Relaxed structures: CuInTe2

Films of CuInTe2 with (110) faces were cut to different thicknesses. Each has the bulk's composition, and bare surfaces. The in-plane lattice was held at the bulk's, and all atoms relaxed.

The (110) surface of CuInTe2 (I-42d), 4.5 Å film, relaxed in r2SCAN (VASP):
8
Lattice="7.6415 0.009 0 -2.5659 7.1978 0 0 0 15.5371" pbc="T T F"
Te 0.901 4.45 6.385
Te 6.32 1.23 6.543
In 1.559 6.906 7.331
Cu -1.181 3.625 7.536
Cu 2.64 3.629 8.001
In -2.262 6.901 8.206
Te 2.499 1.226 8.994
Te 4.722 4.454 9.152

The (110) surface of CuInTe2 (I-42d), 6.7 Å film, relaxed in r2SCAN (VASP):
12
Lattice="7.6415 0.009 0 -2.5659 7.1978 0 0 0 17.7623" pbc="T T F"
Te 6.368 0.996 6.533
Te 1.125 4.334 6.494
Cu -1.055 3.412 7.327
In 1.487 6.874 7.398
Te 4.722 4.444 8.695
In 7.609 0.032 8.881
Cu 2 3.982 8.881
Te 2.482 1.264 9.067
In -0.895 3.491 10.364
Cu 1.508 7.051 10.436
Te 6.283 0.876 11.229
Te 1.374 4.687 11.268

The (110) surface of CuInTe2 (I-42d), 8.9 Å film, relaxed in r2SCAN (VASP):
16
Lattice="7.6415 0.009 0 -2.5659 7.1978 0 0 0 19.9875" pbc="T T F"
Te 6.383 1.033 6.516
Te 1.187 4.324 6.464
Cu -0.99 3.428 7.296
In 1.483 6.889 7.286
Cu 2.34 3.814 8.712
Te 4.888 4.468 8.766
In 7.584 0.093 8.879
Te 2.532 1.186 9.099
Te 1.249 4.785 10.889
In 6.301 3.692 11.108
Te 6.171 0.869 11.222
Cu 3.623 0.215 11.275
In 2.766 3.29 12.702
Cu -2.273 7.027 12.691
Te 2.47 0.725 13.523
Te 5.1 4.631 13.472
